Computed properties of BiNbSe4 (Pmn21)

This crystal was derived from BiNbTe4 (Pmn21; itself made from WTe2 by substitution) by replacing Te by Se.

How was it computed?
We optimised the atoms and lattice with plane-wave PBE+D3(BJ) in GPAW, keeping the symmetry.

Computing times, on virtual CPUs of a shared server
Method | k-points | One run
PBE+D3(BJ) (GPAW) | 9×4×3 | 2.5 min on 8 CPUs
SCAN (VASP) | 9×4×3 | not given
One run is the wall time to compute the 12-atom cell from scratch, at fixed geometry with those k-points, plus any analysis of its bands, orbitals and charges, which differs between methods.

A machine-learned potential finds that this structure, once disturbed, distorts and gains at least 5 meV per atom.

Where are the atoms?
data_BiNbSe4
_symmetry_space_group_name_H-M 'Pmn21'
_symmetry_Int_Tables_number 31
_cell_length_a 3.711
_cell_length_b 6.965
_cell_length_c 11.848
_cell_angle_alpha 90
_cell_angle_beta 90
_cell_angle_gamma 90
loop_
_atom_site_label
_atom_site_fract_x
_atom_site_fract_y
_atom_site_fract_z
Nb1 0 0.6105 0.5217
Se1 0 0.3124 0.3694
Se2 0 0.2633 0.8799
Se3 0 0.8903 0.6454
Se4 0 0.5617 0.1374
Bi1 0 0.9002 0.9916

Nb has 6 Se at 2.44 to 2.75 Å; Bi has 6 Se at 2.78 to 2.98 Å.

What does the calculation predict?
Property | PBE+D3(BJ)
Formation energy (eV/atom) | −0.484
Volume per atom (Å³) | 25.52

It has no band gap in PBE+D3(BJ).